Relaxed structures: CaO

Shear strain was applied to CaO between [110] and [001]. The strain is the decrease of the right angle between them, in hundredths of a radian. Only the atoms relaxed in the strained cells.

CaO (Fm-3m), relaxed in PBEsol+D3(BJ) (VASP):
{"group": "Fm-3m", "cell": {"a": 4.721}, "sites": [["Ca", "4a", 0, 0, 0], ["O", "4b", 0, 0, 0.5]]}

CaO (Fm-3m), relaxed in r2SCAN-L (VASP):
{"group": "Fm-3m", "cell": {"a": 4.793}, "sites": [["Ca", "4a", 0, 0, 0], ["O", "4b", 0, 0, 0.5]]}

CaO (Fm-3m), relaxed in B3LYP (VASP):
{"group": "Fm-3m", "cell": {"a": 4.841}, "sites": [["Ca", "4a", 0, 0, 0], ["O", "4b", 0, 0, 0.5]]}

CaO (Fm-3m), +1.8% shear strain between [110] and [001], relaxed in r2SCAN (our DFT code):
{"group": "C2/m", "cell": {"a": 5.823, "b": 3.39, "c": 3.391, "beta": 124.58}, "sites": [["Ca", "2a", 0, 0, 0], ["O", "2d", 0, 0.5, 0.5]]}

CaO (Fm-3m), +1.8% shear strain between [110] and [001], relaxed in PBEsol (our DFT code):
{"group": "C2/m", "cell": {"a": 5.789, "b": 3.371, "c": 3.371, "beta": 124.58}, "sites": [["Ca", "2a", 0, 0, 0], ["O", "2d", 0, 0.5, 0.5]]}

CaO (Fm-3m), +1.8% shear strain between [110] and [001], relaxed in r2SCAN-L (VASP):
{"group": "C2/m", "cell": {"a": 5.82, "b": 3.389, "c": 3.389, "beta": 124.58}, "sites": [["Ca", "2a", 0, 0, 0], ["O", "2d", 0, 0.5, 0.5]]}

CaO (Fm-3m), +1.8% shear strain between [110] and [001], relaxed in r2SCAN+D4 (our DFT code):
{"group": "C2/m", "cell": {"a": 5.81, "b": 3.383, "c": 3.383, "beta": 124.58}, "sites": [["Ca", "2a", 0, 0, 0], ["O", "2d", 0, 0.5, 0.5]]}

CaO (Fm-3m), +1.8% shear strain between [110] and [001], relaxed in HSE06 (our DFT code):
{"group": "C2/m", "cell": {"a": 5.827, "b": 3.393, "c": 3.393, "beta": 124.58}, "sites": [["Ca", "2a", 0, 0, 0], ["O", "2d", 0, 0.5, 0.5]]}

CaO (Fm-3m), +1.8% shear strain between [110] and [001], relaxed in B3LYP (VASP):
{"group": "C2/m", "cell": {"a": 5.879, "b": 3.423, "c": 3.423, "beta": 124.58}, "sites": [["Ca", "2a", 0, 0, 0], ["O", "2d", 0, 0.5, 0.5]]}

CaO (Fm-3m), +1.8% shear strain between [110] and [001], relaxed in LDA (CP2K):
{"group": "C2/m", "cell": {"a": 5.746, "b": 3.346, "c": 3.346, "beta": 124.58}, "sites": [["Ca", "2a", 0, 0, 0], ["O", "2d", 0, 0.5, 0.5]]}

CaO (Fm-3m), +3.6% shear strain between [110] and [001], relaxed in r2SCAN (our DFT code):
{"group": "C2/m", "cell": {"a": 5.773, "b": 3.39, "c": 3.391, "beta": 123.88}, "sites": [["Ca", "2a", 0, 0, 0], ["O", "2d", 0, 0.5, 0.5]]}

CaO (Fm-3m), +3.6% shear strain between [110] and [001], relaxed in PBEsol (our DFT code):
{"group": "C2/m", "cell": {"a": 5.739, "b": 3.371, "c": 3.371, "beta": 123.88}, "sites": [["Ca", "2a", 0, 0, 0], ["O", "2d", 0, 0.5, 0.5]]}

CaO (Fm-3m), +3.6% shear strain between [110] and [001], relaxed in r2SCAN-L (VASP):
{"group": "C2/m", "cell": {"a": 5.771, "b": 3.389, "c": 3.39, "beta": 123.88}, "sites": [["Ca", "2a", 0, 0, 0], ["O", "2d", 0, 0.5, 0.5]]}

CaO (Fm-3m), +3.6% shear strain between [110] and [001], relaxed in r2SCAN+D4 (our DFT code):
{"group": "C2/m", "cell": {"a": 5.76, "b": 3.383, "c": 3.383, "beta": 123.88}, "sites": [["Ca", "2a", 0, 0, 0], ["O", "2d", 0, 0.5, 0.5]]}

CaO (Fm-3m), +3.6% shear strain between [110] and [001], relaxed in HSE06 (our DFT code):
{"group": "C2/m", "cell": {"a": 5.777, "b": 3.393, "c": 3.393, "beta": 123.88}, "sites": [["Ca", "2a", 0, 0, 0], ["O", "2d", 0, 0.5, 0.5]]}

CaO (Fm-3m), +3.6% shear strain between [110] and [001], relaxed in B3LYP (VASP):
{"group": "C2/m", "cell": {"a": 5.829, "b": 3.423, "c": 3.424, "beta": 123.88}, "sites": [["Ca", "2a", 0, 0, 0], ["O", "2d", 0, 0.5, 0.5]]}

CaO (Fm-3m), +3.6% shear strain between [110] and [001], relaxed in LDA (CP2K):
{"group": "C2/m", "cell": {"a": 5.697, "b": 3.346, "c": 3.346, "beta": 123.88}, "sites": [["Ca", "2a", 0, 0, 0], ["O", "2d", 0, 0.5, 0.5]]}

CaO (Fm-3m), +5.4% shear strain between [110] and [001], relaxed in r2SCAN (our DFT code):
{"group": "C2/m", "cell": {"a": 5.723, "b": 3.39, "c": 3.392, "beta": 123.19}, "sites": [["Ca", "2a", 0, 0, 0], ["O", "2d", 0, 0.5, 0.5]]}

CaO (Fm-3m), +5.4% shear strain between [110] and [001], relaxed in PBEsol (our DFT code):
{"group": "C2/m", "cell": {"a": 5.69, "b": 3.371, "c": 3.372, "beta": 123.19}, "sites": [["Ca", "2a", 0, 0, 0], ["O", "2d", 0, 0.5, 0.5]]}

CaO (Fm-3m), +5.4% shear strain between [110] and [001], relaxed in PBEsol+D3(BJ) (VASP):
{"group": "C2/m", "cell": {"a": 5.635, "b": 3.338, "c": 3.34, "beta": 123.19}, "sites": [["Ca", "2a", 0, 0, 0], ["O", "2d", 0, 0.5, 0.5]]}

CaO (Fm-3m), +5.4% shear strain between [110] and [001], relaxed in r2SCAN-L (VASP):
{"group": "C2/m", "cell": {"a": 5.721, "b": 3.389, "c": 3.39, "beta": 123.19}, "sites": [["Ca", "2a", 0, 0, 0], ["O", "2d", 0, 0.5, 0.5]]}

CaO (Fm-3m), +5.4% shear strain between [110] and [001], relaxed in r2SCAN+D4 (our DFT code):
{"group": "C2/m", "cell": {"a": 5.71, "b": 3.383, "c": 3.384, "beta": 123.19}, "sites": [["Ca", "2a", 0, 0, 0], ["O", "2d", 0, 0.5, 0.5]]}

CaO (Fm-3m), +5.4% shear strain between [110] and [001], relaxed in HSE06 (our DFT code):
{"group": "C2/m", "cell": {"a": 5.727, "b": 3.393, "c": 3.394, "beta": 123.19}, "sites": [["Ca", "2a", 0, 0, 0], ["O", "2d", 0, 0.5, 0.5]]}

CaO (Fm-3m), +5.4% shear strain between [110] and [001], relaxed in B3LYP (VASP):
{"group": "C2/m", "cell": {"a": 5.779, "b": 3.423, "c": 3.425, "beta": 123.19}, "sites": [["Ca", "2a", 0, 0, 0], ["O", "2d", 0, 0.5, 0.5]]}

CaO (Fm-3m), +5.4% shear strain between [110] and [001], relaxed in LDA (CP2K):
{"group": "C2/m", "cell": {"a": 5.648, "b": 3.346, "c": 3.347, "beta": 123.19}, "sites": [["Ca", "2a", 0, 0, 0], ["O", "2d", 0, 0.5, 0.5]]}
